LaTaCl8 (P2)

This crystal was derived from LuTaCl8 (P2; itself made from HfCl4 by substitution) by replacing Lu by La.

How was it computed?
PBE+D3(BJ): plane-wave DFT (VASP), gave the structure
HSE03: hybrid DFT (VASP), at the PBE+D3(BJ) geometry

Computing times, on virtual CPUs of a shared server
Method | k-points | One run
PBE+D3(BJ) (VASP) | 4×4×4 | 4 min on 1 CPU
HSE03 (VASP) | 2×2×2 | 4.9 min on 2 CPUs
One run is the wall time to compute the 10-atom cell from scratch, at fixed geometry with those k-points, plus any analysis of its bands, orbitals and charges, which differs between methods.

The cell's proportions changed by 25% as it relaxed. A machine-learned potential finds that this structure, once disturbed, distorts and gains at least 25 meV per atom.

Where are the atoms?
The crystal is monoclinic (P2). Its primitive cell in JSON:
{"lattice_angstrom": [[6.3062, 0.0, 0.87], [0.0, 7.7058, 0.0], [-1.1988, 0.0, 5.8364]], "species": ["Cl", "Cl", "Cl", "Cl", "Cl", "Cl", "Cl", "Cl", "La", "Ta"], "fractional": [[0.3458, 0.5784, 0.2601], [0.6542, 0.5784, 0.7399], [0.7948, 0.8885, 0.2075], [0.2052, 0.8885, 0.7925], [0.6631, 0.1443, 0.7358], [0.3369, 0.1443, 0.2642], [0.7952, 0.3709, 0.2784], [0.2048, 0.3709, 0.7216], [0.0, 0.6959, 0.5], [0.5, 0.3397, 0.5]]}

La has 6 Cl at 2.58 to 3.08 Å; Ta has 6 Cl at 2.26 to 2.49 Å.

What does the calculation predict?
Property | PBE+D3(BJ) | HSE03
Band gap (eV) | 2.11 | 2.95
Formation energy (eV/atom) | −1.785 | n/a
Volume per atom (Å³) | 29.17 | n/a

In PBE+D3(BJ) the gap is indirect; the valence edge is mainly Cl p; the conduction edge is mainly Ta d. mBJ in the program VASP has no result, as it failed a test of convergence.